Relaxed structures: Bi2Si3O9

In Bi2Si3O9, one Bi atom in 4 was replaced by Mg or Zn. All runs used one cell of 28 atoms, in which the atoms and the lattice relaxed.

Bi2Si3O9 (P63/m), relaxed in r2SCAN+D4:
{"group": "P6_3/m", "cell": {"a": 6.816, "c": 9.437}, "sites": [["Bi", "4f", "1/3", "2/3", 0.0284], ["O", "6h", 0.0572, 0.8096, 0.25], ["O", "12i", 0.0788, 0.6628, 0.6076], ["Si", "6h", 0.0661, 0.786, 0.75]]}

Mg substituting for Bi in Bi2Si3O9 (P63/m), 1 in 4, relaxed in r2SCAN:
{"group": "P3", "cell": {"a": 6.683, "c": 9.676}, "sites": [["Bi", "1b", "1/3", "2/3", 0.4746], ["Bi", "1c", "2/3", "1/3", 0.5267], ["Bi", "1c", "2/3", "1/3", 0.9826], ["Mg", "1b", "1/3", "2/3", 0.9902], ["O", "3d", 0.0466, 0.7989, 0.252], ["O", "3d", 0.0653, 0.6501, 0.8915], ["O", "3d", 0.0657, 0.6479, 0.611], ["O", "3d", 0.2486, 0.0476, 0.7471], ["O", "3d", 0.4158, 0.0672, 0.3917], ["O", "3d", 0.4193, 0.0566, 0.1132], ["Si", "3d", 0.0549, 0.774, 0.7524], ["Si", "3d", 0.2801, 0.0537, 0.2496]]}

Mg substituting for Bi in Bi2Si3O9 (P63/m), 1 in 4, relaxed in PBEsol:
{"group": "P3", "cell": {"a": 6.656, "c": 9.754}, "sites": [["Bi", "1b", "1/3", "2/3", 0.4749], ["Bi", "1c", "2/3", "1/3", 0.5258], ["Bi", "1c", "2/3", "1/3", 0.9824], ["Mg", "1b", "1/3", "2/3", 0.9916], ["O", "3d", 0.0444, 0.7947, 0.2525], ["O", "3d", 0.0602, 0.6433, 0.6111], ["O", "3d", 0.0615, 0.6447, 0.8915], ["O", "3d", 0.2505, 0.0457, 0.7479], ["O", "3d", 0.4161, 0.0614, 0.3911], ["O", "3d", 0.4179, 0.0513, 0.1123], ["Si", "3d", 0.0524, 0.7707, 0.753], ["Si", "3d", 0.2806, 0.0508, 0.2491]]}

Mg substituting for Bi in Bi2Si3O9 (P63/m), 1 in 4, relaxed in r2SCAN+D4:
{"group": "P3", "cell": {"a": 6.658, "c": 9.617}, "sites": [["Bi", "1b", "1/3", "2/3", 0.472], ["Bi", "1c", "2/3", "1/3", 0.5291], ["Bi", "1c", "2/3", "1/3", 0.9801], ["Mg", "1b", "1/3", "2/3", 0.9931], ["O", "3d", 0.0473, 0.7984, 0.2519], ["O", "3d", 0.0659, 0.65, 0.8923], ["O", "3d", 0.0665, 0.6483, 0.6102], ["O", "3d", 0.2498, 0.0486, 0.7473], ["O", "3d", 0.4161, 0.0677, 0.3925], ["O", "3d", 0.4197, 0.0566, 0.1123], ["Si", "3d", 0.0561, 0.7743, 0.7525], ["Si", "3d", 0.2809, 0.0545, 0.2495]]}

Zn substituting for Bi in Bi2Si3O9 (P63/m), 1 in 4, relaxed in r2SCAN:
{"group": "P3", "cell": {"a": 6.777, "c": 9.589}, "sites": [["Bi", "1b", "1/3", "2/3", 0.4737], ["Bi", "1c", "2/3", "1/3", 0.5266], ["Bi", "1c", "2/3", "1/3", 0.9868], ["O", "3d", 0.0512, 0.805, 0.2574], ["O", "3d", 0.0617, 0.6556, 0.8928], ["O", "3d", 0.0691, 0.6505, 0.6108], ["O", "3d", 0.2454, 0.0469, 0.7456], ["O", "3d", 0.4168, 0.0713, 0.394], ["O", "3d", 0.4177, 0.0709, 0.1146], ["Si", "3d", 0.0537, 0.777, 0.7503], ["Si", "3d", 0.2784, 0.0588, 0.2526], ["Zn", "1b", "1/3", "2/3", 0.9584]]}

Zn substituting for Bi in Bi2Si3O9 (P63/m), 1 in 4, relaxed in PBEsol:
{"group": "P3", "cell": {"a": 6.751, "c": 9.691}, "sites": [["Bi", "1b", "1/3", "2/3", 0.4742], ["Bi", "1c", "2/3", "1/3", 0.5256], ["Bi", "1c", "2/3", "1/3", 0.9891], ["O", "3d", 0.0488, 0.8008, 0.2587], ["O", "3d", 0.0571, 0.6508, 0.8922], ["O", "3d", 0.0632, 0.6452, 0.6108], ["O", "3d", 0.2471, 0.0444, 0.7454], ["O", "3d", 0.4168, 0.0656, 0.115], ["O", "3d", 0.417, 0.065, 0.3939], ["Si", "3d", 0.0504, 0.7735, 0.7501], ["Si", "3d", 0.2787, 0.0557, 0.2529], ["Zn", "1b", "1/3", "2/3", 0.9537]]}

Zn substituting for Bi in Bi2Si3O9 (P63/m), 1 in 4, relaxed in r2SCAN+D4:
{"group": "P3", "cell": {"a": 6.739, "c": 9.525}, "sites": [["Bi", "1b", "1/3", "2/3", 0.4708], ["Bi", "1c", "2/3", "1/3", 0.529], ["Bi", "1c", "2/3", "1/3", 0.9837], ["O", "3d", 0.0508, 0.8035, 0.2562], ["O", "3d", 0.062, 0.655, 0.8943], ["O", "3d", 0.0693, 0.65, 0.6103], ["O", "3d", 0.2471, 0.0479, 0.7461], ["O", "3d", 0.4169, 0.0709, 0.3944], ["O", "3d", 0.4186, 0.0683, 0.1131], ["Si", "3d", 0.0549, 0.7769, 0.7508], ["Si", "3d", 0.2792, 0.0584, 0.2517], ["Zn", "1b", "1/3", "2/3", 0.9659]]}
